Relaxed structures: Cd3S2Se

One point defect at a time was put into Cd3S2Se: S vacancy (site 2 of 2); Cd vacancy (next to 1 S and 3 Se); Cd interstitial. The perfect cell has 24 atoms. Its lattice was held, and the atoms relaxed.

A neutral S vacancy (site 2 of 2) in Cd3S2Se (P3m1), 24-atom cell, relaxed in PBE (VASP):
23
Lattice="8.5117 0 0 -4.2559 7.3714 0 0 0 10.4383" pbc="T T T"
Cd 2.208 3.739 0.05
Cd 0.04 0.485 0.312
S 2.168 6.167 0.849
S 4.239 2.394 0.892
S -2.127 6.206 0.873
Cd 0.084 2.213 2.685
Cd 2.048 6.108 3.439
Cd 4.292 2.402 3.548
Cd -2.038 6.072 3.479
Se 0.023 4.599 4.233
Se 2.075 1.202 4.348
Se 6.529 1.228 4.315
Se 4.248 4.917 4.435
Cd -0.001 4.864 6.936
Cd 2.075 1.194 7.038
Cd 6.429 1.187 7.012
Cd 4.211 4.992 7.116
S 0.001 7.33 7.791
S 2.093 3.659 7.93
S 6.366 3.676 7.861
S -0.008 0.057 8.088
Cd 6 3.93 10.342
Cd 0.036 7.292 10.373

A neutral Cd vacancy (next to 1 S and 3 Se) in Cd3S2Se (P3m1), 24-atom cell, spin-polarized, relaxed in PBE (VASP):
{"group": "P3m1", "cell": {"a": 8.512, "c": 10.438}, "sites": [["Cd", "1b", "1/3", "2/3", 0.9995], ["Cd", "1c", "2/3", "1/3", 0.6786], ["Cd", "3d", 0.0086, 0.5043, 0.3271], ["Cd", "3d", 0.1663, 0.3327, 0.6691], ["Cd", "3d", 0.3242, 0.1621, 0.0042], ["S", "1a", 0, 0, 0.0864], ["S", "1b", "1/3", "2/3", 0.7505], ["S", "3d", 0.3319, 0.1659, 0.7545], ["S", "3d", 0.5002, 0.0004, 0.0795], ["Se", "1c", "2/3", "1/3", 0.4189], ["Se", "3d", 0.1554, 0.3109, 0.4129]]}

A neutral Cd interstitial in Cd3S2Se (P3m1), 24-atom cell, relaxed in PBE (VASP):
{"group": "P3m1", "cell": {"a": 8.512, "c": 10.438}, "sites": [["Cd", "1a", 0, 0, 0.673], ["Cd", "1b", "1/3", "2/3", 0.2771], ["Cd", "1c", "2/3", "1/3", 0.0217], ["Cd", "1c", "2/3", "1/3", 0.5092], ["Cd", "3d", 0.0017, 0.5009, 0.6803], ["Cd", "3d", 0.1622, 0.3244, 0.9934], ["Cd", "3d", 0.3281, 0.164, 0.3224], ["S", "1b", "1/3", "2/3", 0.0392], ["S", "1c", "2/3", "1/3", 0.7796], ["S", "3d", 0.1651, 0.3302, 0.7479], ["S", "3d", 0.3276, 0.1638, 0.08], ["Se", "1a", 0, 0, 0.4197], ["Se", "3d", 0.0228, 0.5114, 0.4091]]}
